Relaxed structures: WMo3Te8

One point defect at a time was put into WMo3Te8: Mo vacancy (site 2 of 3); Te vacancy (site 2 of 4). The perfect cell has 24 atoms. Its lattice was held, and the atoms relaxed.

A neutral Mo vacancy (site 2 of 3) in WMo3Te8 (Pmm2), 24-atom cell, spin-polarized, relaxed in r2SCAN+rVV10 (VASP):
{"group": "Amm2", "cell": {"a": 14.212, "b": 7.092, "c": 12.286}, "sites": [["Mo", "2a", 0, 0, 0.686], ["Mo", "2b", 0.5, 0, 0.333], ["Mo", "2b", 0.5, 0, 0.8333], ["Mo", "4e", 0.5, 0.2492, 0.0836], ["Te", "4c", 0.118, 0, 0.3372], ["Te", "4c", 0.1421, 0, 0.8319], ["Te", "4c", 0.373, 0, 0.1668], ["Te", "4c", 0.3739, 0, 0.6662], ["Te", "8f", 0.1183, 0.2489, 0.5821], ["Te", "8f", 0.3738, 0.2496, 0.4169], ["W", "4d", 0, 0.2164, 0.9072]]}

A neutral Mo vacancy (site 2 of 3) in WMo3Te8 (Pmm2), 24-atom cell, spin-polarized, relaxed in rev-vdW-DF2 (VASP):
{"group": "Amm2", "cell": {"a": 14.075, "b": 7.069, "c": 12.247}, "sites": [["Mo", "2a", 0, 0, 0.6848], ["Mo", "2b", 0.5, 0, 0.3329], ["Mo", "2b", 0.5, 0, 0.8332], ["Mo", "4e", 0.5, 0.2491, 0.0835], ["Te", "4c", 0.1205, 0, 0.3353], ["Te", "4c", 0.144, 0, 0.832], ["Te", "4c", 0.3703, 0, 0.1667], ["Te", "4c", 0.3712, 0, 0.6661], ["Te", "8f", 0.1207, 0.2487, 0.0832], ["Te", "8f", 0.3712, 0.2496, 0.4168], ["W", "4d", 0, 0.2191, 0.9077]]}

A neutral Te vacancy (site 2 of 4) in WMo3Te8 (Pmm2), 24-atom cell, relaxed in r2SCAN+rVV10 (VASP):
23
Lattice="-7.0921 0 0 3.5461 0 6.1431 0 14.212 0" pbc="T T T"
Te -5.316 1.784 1.024
Te -1.776 1.784 1.024
Te -5.324 12.393 1.028
Te -1.768 12.393 1.028
Mo -5.398 7.117 1.068
Mo -1.695 7.117 1.068
Te 0 5.28 2.048
Te -3.546 5.358 2.007
Mo -3.546 14.191 2.042
Mo 0 14.201 2.042
Te -3.546 8.907 2.052
Mo 0 7.116 4.007
Te -3.546 1.776 4.094
Te 0 1.779 4.097
Mo -3.546 7.123 4.096
Te -3.546 12.397 4.094
Te 0 12.398 4.088
Te -1.738 5.356 5.14
Te 1.738 5.356 5.14
Te -1.778 8.909 5.116
Te 1.778 8.909 5.116
W -1.772 14.192 5.126
W 1.772 14.192 5.126
